Relaxed structures: TiVCl6

A uniaxial stress strained TiVCl6 along [0001]. Positive strain is tensile. The atoms and the rest of the lattice relaxed, so that the only stress is the imposed one.

TiVCl6 (P-31m), -1.6% uniaxial strain along [0001], spin-polarized, relaxed in PBE+D3(BJ) (VASP):
{"group": "P-31m", "cell": {"a": 6.153, "c": 5.659}, "sites": [["Cl", "6k", 0, 0.3104, 0.7487], ["Ti", "1b", 0, 0, 0.5], ["V", "1a", 0, 0, 0]]}

TiVCl6 (P-31m), -0.8% uniaxial strain along [0001], spin-polarized, relaxed in PBE+D3(BJ) (VASP):
{"group": "P-31m", "cell": {"a": 6.145, "c": 5.705}, "sites": [["Cl", "6k", 0, 0.3099, 0.7486], ["Ti", "1b", 0, 0, 0.5], ["V", "1a", 0, 0, 0]]}

TiVCl6 (P-31m), +0.8% uniaxial strain along [0001], spin-polarized, relaxed in PBE+D3(BJ) (VASP):
{"group": "P-31m", "cell": {"a": 6.13, "c": 5.798}, "sites": [["Cl", "6k", 0, 0.3088, 0.7483], ["Ti", "1b", 0, 0, 0.5], ["V", "1a", 0, 0, 0]]}

TiVCl6 (P-31m), +1.6% uniaxial strain along [0001], spin-polarized, relaxed in PBE+D3(BJ) (VASP):
{"group": "P-31m", "cell": {"a": 6.123, "c": 5.844}, "sites": [["Cl", "6k", 0, 0.3082, 0.748], ["Ti", "1b", 0, 0, 0.5], ["V", "1a", 0, 0, 0]]}

TiVCl6 (P-31m), +1.6% uniaxial strain along [0001], other dimensions held, spin-polarized, relaxed in PBE+D3(BJ) (VASP):
{"group": "P-31m", "cell": {"a": 6.138, "c": 5.844}, "sites": [["Cl", "6k", 0, 0.3076, 0.252], ["Ti", "1b", 0, 0, 0.5], ["V", "1a", 0, 0, 0]]}
